Relaxed structures: AlPO4

In AlPO4, every P atom was replaced by N, V, Sb or Bi. Each began in the structure of AlPO4, and the atoms and the lattice relaxed within its symmetry.

AlSbO4 (P63mc), unstable to distortion according to a learned potential, relaxed in PBE (Quantum ESPRESSO):
{"group": "P6_3mc", "cell": {"a": 5.894, "c": 9.621}, "sites": [["Al", "2b", "1/3", "2/3", 0.0621], ["O", "2b", "1/3", "2/3", 0.2438], ["O", "6c", 0.0105, 0.5053, 0.0013], ["Sb", "2b", "1/3", "2/3", 0.4372]]}

AlBiO4 (P63mc), unstable to distortion according to a learned potential, relaxed in PBE (Quantum ESPRESSO):
{"group": "P6_3mc", "cell": {"a": 6.078, "c": 9.903}, "sites": [["Al", "2b", "1/3", "2/3", 0.0626], ["Bi", "2b", "1/3", "2/3", 0.438], ["O", "2b", "1/3", "2/3", 0.2393], ["O", "6c", 0.0204, 0.5102, 0.0023]]}

AlVO4 (P63mc), held on the lattice of AlPO4, relaxed in PBE (Quantum ESPRESSO):
{"group": "P6_3mc", "cell": {"a": 5.349, "c": 8.728}, "sites": [["Al", "2b", "1/3", "2/3", 0.0619], ["O", "2b", "1/3", "2/3", 0.25], ["O", "6c", 0.0008, 0.5004, 0.4993], ["V", "2b", "1/3", "2/3", 0.4371]]}
